Relaxed structures: TlCu3O2

In TlCu3O2, every Tl atom was replaced by Na, K or Au. Each began in the structure of TlCu3O2, and the atoms and the lattice relaxed within its symmetry.

TlCu3O2 (P2), relaxed in PBEsol+U (VASP):
{"group": "P2", "cell": {"a": 4.336, "b": 4.283, "c": 10.205, "beta": 99.9}, "sites": [["Cu", "2e", 0.0476, 0.7993, 0.3511], ["Cu", "2e", 0.1969, 0.1937, 0.9067], ["Cu", "2e", 0.2839, 0.708, 0.0928], ["O", "1b", 0, 0.6053, 0.5], ["O", "1c", 0.5, 0.4437, 0], ["O", "2e", 0.1043, 0.9703, 0.1961], ["Tl", "2e", 0.4358, 0.3042, 0.6584]]}

TlCu3O2 (P2), relaxed in N12 (VASP):
{"group": "P2", "cell": {"a": 4.515, "b": 4.374, "c": 10.05, "beta": 100.88}, "sites": [["Cu", "2e", 0.204, 0.2936, 0.9074], ["Cu", "2e", 0.2817, 0.8032, 0.0938], ["Cu", "2e", 0.2911, 0.196, 0.3489], ["O", "1c", 0.5, 0.5506, 0], ["O", "1d", 0.5, 0.3675, 0.5], ["O", "2e", 0.0728, 0.0403, 0.1935], ["Tl", "2e", 0.241, 0.7079, 0.6546]]}

TlCu3O2 (P2), relaxed in r2SCAN+rVV10 (our DFT code):
{"group": "P2", "cell": {"a": 4.312, "b": 4.257, "c": 10.386, "beta": 98.35}, "sites": [["Cu", "2e", 0.0442, 0.8019, 0.3519], ["Cu", "2e", 0.1992, 0.1902, 0.9056], ["Cu", "2e", 0.2823, 0.7057, 0.094], ["O", "1b", 0, 0.6076, 0.5], ["O", "1c", 0.5, 0.4379, 0], ["O", "2e", 0.1009, 0.9716, 0.1973], ["Tl", "2e", 0.4425, 0.3078, 0.657]]}

TlCu3O2 (P2), relaxed in HISS (our DFT code):
{"group": "P2", "cell": {"a": 4.584, "b": 4.432, "c": 9.889, "beta": 100.71}, "sites": [["Cu", "2e", 0.2095, 0.2988, 0.9042], ["Cu", "2e", 0.2854, 0.8015, 0.0964], ["Cu", "2e", 0.2865, 0.1939, 0.3477], ["O", "1c", 0.5, 0.5518, 0], ["O", "1d", 0.5, 0.3589, 0.5], ["O", "2e", 0.0705, 0.0448, 0.1903], ["Tl", "2e", 0.2428, 0.7057, 0.6495]]}

TlCu3O2 (P2), relaxed in HSE06 (our DFT code):
{"group": "P2", "cell": {"a": 4.583, "b": 4.451, "c": 9.973, "beta": 101.29}, "sites": [["Cu", "2e", 0.2069, 0.2994, 0.9054], ["Cu", "2e", 0.2849, 0.8044, 0.0952], ["Cu", "2e", 0.2885, 0.1925, 0.3478], ["O", "1c", 0.5, 0.5545, 0], ["O", "1d", 0.5, 0.3606, 0.5], ["O", "2e", 0.0706, 0.0423, 0.1905], ["Tl", "2e", 0.243, 0.7038, 0.6514]]}

NaCu3O2 (P2), relaxed in PBEsol (our DFT code):
{"group": "P2", "cell": {"a": 4.273, "b": 4.389, "c": 9.124, "beta": 97.48}, "sites": [["Cu", "2e", 0.2098, 0.2526, 0.8968], ["Cu", "2e", 0.2624, 0.7736, 0.1004], ["Cu", "2e", 0.2928, 0.2417, 0.3582], ["Na", "2e", 0.2383, 0.7319, 0.6491], ["O", "1c", 0.5, 0.5135, 0], ["O", "1d", 0.5, 0.4728, 0.5], ["O", "2e", 0.0579, 0.007, 0.2236]]}

NaCu3O2 (P2), relaxed in N12 (VASP):
{"group": "P2", "cell": {"a": 4.412, "b": 4.337, "c": 9.085, "beta": 95.26}, "sites": [["Cu", "2e", 0.2208, 0.2607, 0.8977], ["Cu", "2e", 0.2546, 0.7777, 0.1029], ["Cu", "2e", 0.2766, 0.2322, 0.3591], ["Na", "2e", 0.2528, 0.7307, 0.6474], ["O", "1c", 0.5, 0.5228, 0], ["O", "1d", 0.5, 0.4455, 0.5], ["O", "2e", 0.0352, 0.0145, 0.2234]]}

NaCu3O2 (P2), relaxed in HISS (our DFT code):
{"group": "P2", "cell": {"a": 4.436, "b": 4.331, "c": 9.09, "beta": 94.77}, "sites": [["Cu", "2e", 0.2277, 0.2668, 0.8925], ["Cu", "2e", 0.2598, 0.7761, 0.1075], ["Cu", "2e", 0.2711, 0.2266, 0.3605], ["Na", "2e", 0.2548, 0.7339, 0.6442], ["O", "1c", 0.5, 0.5244, 0], ["O", "1d", 0.5, 0.4318, 0.5], ["O", "2e", 0.0333, 0.0185, 0.2219]]}

NaCu3O2 (P2), relaxed in HSE06 (our DFT code):
{"group": "P2", "cell": {"a": 4.42, "b": 4.381, "c": 9.113, "beta": 95.62}, "sites": [["Cu", "2e", 0.2236, 0.2654, 0.8933], ["Cu", "2e", 0.2596, 0.7768, 0.1059], ["Cu", "2e", 0.2757, 0.2281, 0.3603], ["Na", "2e", 0.2528, 0.7321, 0.6457], ["O", "1c", 0.5, 0.5247, 0], ["O", "1d", 0.5, 0.4417, 0.5], ["O", "2e", 0.0362, 0.0143, 0.2225]]}

KCu3O2 (P2), relaxed in PBEsol (our DFT code):
{"group": "P2", "cell": {"a": 4.128, "b": 4.612, "c": 9.758, "beta": 95.46}, "sites": [["Cu", "2e", 0.0007, 0.7614, 0.355], ["Cu", "2e", 0.222, 0.21, 0.917], ["Cu", "2e", 0.2563, 0.7537, 0.095], ["K", "2e", 0.4958, 0.2755, 0.3444], ["O", "1b", 0, 0.5234, 0.5], ["O", "1c", 0.5, 0.4921, 0], ["O", "2e", 0.038, 0.9916, 0.2073]]}

KCu3O2 (P2), relaxed in N12 (VASP):
{"group": "P2", "cell": {"a": 4.259, "b": 4.643, "c": 9.87, "beta": 100.16}, "sites": [["Cu", "2e", 0.0206, 0.7686, 0.352], ["Cu", "2e", 0.2036, 0.21, 0.9147], ["Cu", "2e", 0.2752, 0.7437, 0.0921], ["K", "2e", 0.4795, 0.2835, 0.6576], ["O", "1b", 0, 0.5467, 0.5], ["O", "1c", 0.5, 0.4813, 0], ["O", "2e", 0.0762, 0.9802, 0.2028]]}

KCu3O2 (P2), relaxed in r2SCAN+rVV10 (our DFT code):
{"group": "P2", "cell": {"a": 4.075, "b": 4.622, "c": 9.777, "beta": 94.51}, "sites": [["Cu", "2e", 0.0049, 0.758, 0.6436], ["Cu", "2e", 0.224, 0.2173, 0.9156], ["Cu", "2e", 0.2516, 0.7557, 0.0976], ["K", "2e", 0.4905, 0.2697, 0.3464], ["O", "1b", 0, 0.5155, 0.5], ["O", "1c", 0.5, 0.4983, 0], ["O", "2e", 0.024, 0.9924, 0.2092]]}

AuCu3O2 (P2), relaxed in PBEsol (our DFT code) (doubtful: two programs disagree under PBEsol):
{"group": "P2", "cell": {"a": 4.354, "b": 4.266, "c": 8.818, "beta": 93.2}, "sites": [["Au", "2e", 0.2391, 0.7428, 0.6361], ["Cu", "2e", 0.2348, 0.2623, 0.8844], ["Cu", "2e", 0.2632, 0.2385, 0.3662], ["Cu", "2e", 0.2682, 0.7566, 0.1176], ["O", "1c", 0.5, 0.5075, 0], ["O", "1d", 0.5, 0.4769, 0.5], ["O", "2e", 0.0258, 0.0076, 0.2302]]}

AuCu3O2 (P2), relaxed in PBEsol+U (VASP):
{"group": "P2", "cell": {"a": 4.345, "b": 4.26, "c": 8.753, "beta": 91.4}, "sites": [["Au", "2e", 0.2379, 0.746, 0.6363], ["Cu", "2e", 0.2369, 0.2619, 0.8827], ["Cu", "2e", 0.2632, 0.2393, 0.3665], ["Cu", "2e", 0.2711, 0.7527, 0.1188], ["O", "1c", 0.5, 0.4969, 0], ["O", "1d", 0.5, 0.4744, 0.5], ["O", "2e", 0.0283, 0.0145, 0.2292]]}

AuCu3O2 (P2), relaxed in N12 (VASP):
{"group": "P2", "cell": {"a": 4.368, "b": 4.324, "c": 8.836, "beta": 90.97}, "sites": [["Au", "2e", 0.2421, 0.7422, 0.6357], ["Cu", "2e", 0.2426, 0.2607, 0.8832], ["Cu", "2e", 0.258, 0.2388, 0.3668], ["Cu", "2e", 0.2623, 0.7577, 0.1169], ["O", "1c", 0.5, 0.503, 0], ["O", "1d", 0.5, 0.4673, 0.5], ["O", "2e", 0.0196, 0.0154, 0.2311]]}

AuCu3O2 (P2), relaxed in r2SCAN+rVV10 (our DFT code):
{"group": "P2", "cell": {"a": 4.355, "b": 4.266, "c": 8.869, "beta": 92.85}, "sites": [["Au", "2e", 0.2403, 0.7413, 0.6368], ["Cu", "2e", 0.2352, 0.2623, 0.8851], ["Cu", "2e", 0.2621, 0.238, 0.3661], ["Cu", "2e", 0.2664, 0.7584, 0.1165], ["O", "1c", 0.5, 0.5077, 0], ["O", "1d", 0.5, 0.4727, 0.5], ["O", "2e", 0.0249, 0.0098, 0.2299]]}

AuCu3O2 (P2), relaxed in HISS (our DFT code):
{"group": "P2", "cell": {"a": 4.396, "b": 4.348, "c": 8.834, "beta": 91.39}, "sites": [["Au", "2e", 0.2417, 0.744, 0.6343], ["Cu", "2e", 0.2423, 0.2596, 0.8827], ["Cu", "2e", 0.2581, 0.2402, 0.3672], ["Cu", "2e", 0.2617, 0.7561, 0.1174], ["O", "1c", 0.5, 0.5037, 0], ["O", "1d", 0.5, 0.4747, 0.5], ["O", "2e", 0.0181, 0.011, 0.2327]]}

AuCu3O2 (P2), relaxed in HSE06 (our DFT code):
{"group": "P2", "cell": {"a": 4.401, "b": 4.36, "c": 8.866, "beta": 91.49}, "sites": [["Au", "2e", 0.2411, 0.7434, 0.6349], ["Cu", "2e", 0.2411, 0.2606, 0.8829], ["Cu", "2e", 0.2587, 0.24, 0.367], ["Cu", "2e", 0.2627, 0.7558, 0.1175], ["O", "1c", 0.5, 0.5037, 0], ["O", "1d", 0.5, 0.4731, 0.5], ["O", "2e", 0.0199, 0.0119, 0.232]]}

AuCu3O2 (P2), relaxed in LDA+U (SIESTA):
{"group": "P2", "cell": {"a": 4.391, "b": 4.152, "c": 8.68, "beta": 90.39}, "sites": [["Au", "2e", 0.2267, 0.2399, 0.3639], ["Cu", "2e", 0.2221, 0.7501, 0.1156], ["Cu", "2e", 0.2719, 0.7483, 0.6319], ["Cu", "2e", 0.2853, 0.2621, 0.8784], ["O", "1c", 0.5, 0.5382, 0], ["O", "1d", 0.5, 0.5074, 0.5], ["O", "2e", 0.0524, 0.9768, 0.7712]]}
